Relaxed structures: Ti4InAlO2

Biaxial strain was applied to Ti4InAlO2 in the (10-10) plane. Positive strain is tensile. The atoms and the rest of the lattice relaxed, so that the only stress is the imposed one.

Ti4InAlO2 (P-6m2), -1.6% biaxial strain in the (10-10) plane, relaxed in PBE (Quantum ESPRESSO):
{"group": "Amm2", "cell": {"a": 13.982, "b": 2.944, "c": 5.259}, "sites": [["Al", "2a", 0, 0, 0.3232], ["In", "2b", 0.5, 0, 0.0102], ["O", "4c", 0.2429, 0, 0.6665], ["Ti", "4c", 0.1545, 0, 0.9935], ["Ti", "4c", 0.3309, 0, 0.34]]}

Ti4InAlO2 (P-6m2), -0.8% biaxial strain in the (10-10) plane, relaxed in PBE (Quantum ESPRESSO):
{"group": "Amm2", "cell": {"a": 14.096, "b": 2.968, "c": 5.217}, "sites": [["Al", "2a", 0, 0, 0.3285], ["In", "2b", 0.5, 0, 0.0048], ["O", "4c", 0.2428, 0, 0.6666], ["Ti", "4c", 0.1543, 0, 0.9969], ["Ti", "4c", 0.331, 0, 0.3365]]}

Ti4InAlO2 (P-6m2), +0.8% biaxial strain in the (10-10) plane, relaxed in PBE (Quantum ESPRESSO):
{"group": "Amm2", "cell": {"a": 14.323, "b": 3.016, "c": 5.151}, "sites": [["Al", "2a", 0, 0, 0.6625], ["In", "2b", 0.5, 0, 0.0041], ["O", "4c", 0.2426, 0, 0.3333], ["Ti", "4c", 0.1542, 0, 0.9975], ["Ti", "4c", 0.331, 0, 0.6692]]}

Ti4InAlO2 (P-6m2), +1.6% biaxial strain in the (10-10) plane, relaxed in PBE (Quantum ESPRESSO):
{"group": "Amm2", "cell": {"a": 14.437, "b": 3.039, "c": 5.124}, "sites": [["Al", "2a", 0, 0, 0.6589], ["In", "2b", 0.5, 0, 0.0074], ["O", "4c", 0.2425, 0, 0.3333], ["Ti", "4c", 0.1542, 0, 0.9958], ["Ti", "4c", 0.3309, 0, 0.6711]]}

Ti4InAlO2 (P-6m2), +1.6% biaxial strain in the (10-10) plane, other dimensions held, relaxed in PBE (Quantum ESPRESSO):
{"group": "Amm2", "cell": {"a": 14.437, "b": 3.039, "c": 5.182}, "sites": [["Al", "2a", 0, 0, 0.6622], ["In", "2b", 0.5, 0, 0.0042], ["O", "4c", 0.2425, 0, 0.3333], ["Ti", "4c", 0.1546, 0, 0.9974], ["Ti", "4c", 0.3304, 0, 0.6694]]}
